Trigonal Mg6TeS5 from first principles

This crystal was modelled from MgTe (P63mc) by replacing 83.3% of the Te by S in an ordered pattern.

Method
VASP relaxed the cell in r2SCAN, with PBE PAW potentials (Mg, S, Te), a 450 eV cutoff, Gaussian smearing of 0.02 eV. That geometry also served for the hybrid HSE06 (VASP).

Computing times, on virtual CPUs of a shared Intel Xeon server
Method | k-points | One run
r2SCAN (VASP) | 4×4×4 | 2.8 min on 1 CPU
TPSS (VASP) | 4×4×4 | 3.2 min on 1 CPU
HSE06 (VASP) | 2×2×2 | 84 s on 1 CPU
One run is the wall time to compute the 12-atom cell from scratch, at fixed geometry with those k-points, plus any analysis of its bands, orbitals and charges, which differs between methods.

Spin-orbit coupling is left out of the properties listed below, though the crystal holds Te. The formation energy's elemental references include the S8 molecule. For the thermal conductivity, force constants were fitted to randomly displaced supercells, with k-meshes of their own, for the phonons' Boltzmann equation with three-phonon, four-phonon and isotope scattering. The crystal is perfect, ordered and at its 0 K volume, and conduction and scattering by electrons are left out. With r2SCAN or PBEsol, half of about 90 measured crystals came within a fifth and nine in ten within a factor of 2, not counting the softest and most anharmonic, for which no value is given. Where no program gave Born charges under r2SCAN, PBEsol's were used, which in eleven tests changed a value by up to 4%. A random alloy can conduct several times less than an ordered one, and tens of times less if its masses differ widely. A learned potential lacks long-range dipole forces, and is typically 10 to 25% from DFT.

Properties
Band gap (eV): r2SCAN gives 3.63, HSE06 gives 3.96
Formation energy (eV/atom): r2SCAN gives −1.543
Volume per atom (Å³): r2SCAN gives 24.12
Mean lattice thermal conductivity at 300 K (W/(m K)): r2SCAN gives 10.6

In r2SCAN the gap is direct in this ordered cell; the valence edge is mainly Te p and S p; the conduction edge is mainly S s and Mg s. PBEsol in the program VASP disagrees on the mean lattice thermal conductivity at 300 K, giving 7.4 W/(m K).

Stability
At 0 K, r2SCAN finds no imaginary vibration at the zone centre. Its r2SCAN energy of mixing from MgTe and MgS in the P63mc structure is +19 meV/atom.

Structure
data_Mg6TeS5
_symmetry_space_group_name_H-M 'P31m'
_symmetry_Int_Tables_number 157
_cell_length_a 7.121
_cell_length_b 7.121
_cell_length_c 6.591
_cell_angle_alpha 90
_cell_angle_beta 90
_cell_angle_gamma 120
loop_
_atom_site_label
_atom_site_fract_x
_atom_site_fract_y
_atom_site_fract_z
Mg1 0 0.3654 0.9938
Mg2 0.3333 0.6667 0.4995
Mg3 0 0 0.553
S1 0 0.3437 0.6228
S2 0.3333 0.6667 0.1256
Te1 0 0 0.1272